Relaxed structures: Ge3Si3N8

One point defect at a time was put into Ge3Si3N8: N vacancy (site 2 of 8); N vacancy (site 4 of 8); Si vacancy (site 1 of 3). The perfect cell has 28 atoms. Its lattice was held, and the atoms relaxed.

Ge3Si3N8 (Cc), relaxed in PBE (Quantum ESPRESSO):
{"group": "Cc", "cell": {"a": 8.059, "b": 13.937, "c": 5.827, "beta": 90.08}, "sites": [["Ge", "4a", 0.1682, 0.0809, 0.4911], ["Ge", "4a", 0.2031, 0.288, 0.6978], ["Ge", "4a", 0.3261, 0.2442, 0.1925], ["N", "4a", 0.1519, 0.1588, 0.7463], ["N", "4a", 0.1542, 0.1566, 0.2303], ["N", "4a", 0.1842, 0.4967, 0.7325], ["N", "4a", 0.2853, 0.3362, 0.9718], ["N", "4a", 0.3583, 0.3047, 0.4714], ["N", "4a", 0.3771, 0.0214, 0.4669], ["N", "4a", 0.4919, 0.4943, 0.4901], ["N", "4a", 0.498, 0.1604, 0.1307], ["Si", "4a", 0.0383, 0.1275, 0.9904], ["Si", "4a", 0.2883, 0.4613, 0.9876], ["Si", "4a", 0.4751, 0.039, 0.1969]]}

A neutral N vacancy (site 2 of 8) in Ge3Si3N8 (Cc), 28-atom cell, spin-polarized, relaxed in PBE (Quantum ESPRESSO):
27
Lattice="-0.0041 0 -5.8269 -4.0293 -6.9685 -0.0028 -4.0293 6.9685 -0.0028" pbc="T T T"
Si -1.689 0.535 -5.786
Ge -6.712 1.122 -5.775
N -4.085 6.877 -5.787
N -5.006 0.34 -5.698
N -1.697 2.276 -5.652
Si -3.731 5.173 -5.72
N -5.229 4.287 -5.618
N -2.507 0.032 -4.312
N -2.786 4.798 -4.293
N -6.801 2.149 -4.238
Si -4.165 0.579 -4.129
Ge -2.365 2.999 -4.07
Ge -5.444 3.4 -4.021
N -4.023 2.26 -3.706
Si -1.7 -0.549 -2.86
Si -3.73 -5.208 -2.848
N -5.167 -4.248 -2.752
N -0.078 0.075 -2.836
N -1.76 -2.289 -2.745
Ge -6.619 -1.078 -2.726
N -2.801 -4.756 -1.43
N -2.565 -0.043 -1.388
N -2.912 4.645 -1.319
Si -4.264 -0.539 -1.194
Ge -5.481 -3.425 -1.134
Ge -2.403 -2.95 -1.148
N -4.088 -2.226 -0.845

A neutral N vacancy (site 4 of 8) in Ge3Si3N8 (Cc), 28-atom cell, spin-polarized, relaxed in PBE (Quantum ESPRESSO):
27
Lattice="-0.0041 0 -5.8269 -4.0293 -6.9685 -0.0028 -4.0293 6.9685 -0.0028" pbc="T T T"
Ge -6.693 0.97 -5.792
Si -3.782 5.321 -5.765
N -4.887 0.365 -5.651
Si -1.745 0.481 -5.748
N -1.744 2.251 -5.677
N -5.175 4.254 -5.665
N -2.841 4.818 -4.362
N -6.812 2.127 -4.276
N -2.536 0.036 -4.239
Si -4.206 0.563 -4.052
Ge -2.405 2.99 -4.09
Ge -5.451 3.378 -4.051
N -4.035 2.256 -3.661
Si -3.728 -5.173 -2.867
Ge -6.685 -1.095 -2.863
N -5.175 -4.196 -2.772
Si -1.702 -0.58 -2.839
N -0.077 0.082 -2.849
N -1.745 -2.315 -2.748
N -5.002 -0.292 -2.721
N -2.824 -4.793 -1.425
N -2.536 -0.065 -1.379
N -2.814 4.853 -1.321
Ge -5.459 -3.391 -1.124
Ge -2.407 -2.999 -1.146
Si -4.212 -0.552 -1.146
N -4.056 -2.247 -0.755

A neutral Si vacancy (site 1 of 3) in Ge3Si3N8 (Cc), 28-atom cell, spin-polarized, relaxed in PBE (Quantum ESPRESSO):
27
Lattice="-0.0041 0 -5.8269 -4.0293 -6.9685 -0.0028 -4.0293 6.9685 -0.0028" pbc="T T T"
Si -1.737 0.546 -5.753
Ge -6.728 1.166 -5.791
Si -3.725 5.191 -5.771
N -0.07 -0.066 -5.736
N -1.795 2.286 -5.674
N -5.159 4.235 -5.682
N -5.049 0.413 -5.586
N -2.873 -4.703 -4.295
N -2.521 0.068 -4.264
N -2.859 4.737 -4.333
Si -4.199 0.522 -4.068
Ge -2.405 2.957 -4.064
Ge -5.454 3.4 -4.065
N -4.068 2.22 -3.688
N -4.079 -6.882 -2.901
Si -3.735 -5.166 -2.864
Ge -6.675 -1.121 -2.868
Si -1.701 -0.561 -2.872
N -5.009 -0.441 -2.941
N -1.747 -2.3 -2.782
N -5.186 -4.224 -2.739
N -2.787 -4.739 -1.466
N -2.342 -0.155 -1.344
N -2.788 4.807 -1.342
Ge -2.408 -2.878 -1.159
Ge -5.439 -3.378 -1.11
N -4.033 -2.358 -0.444
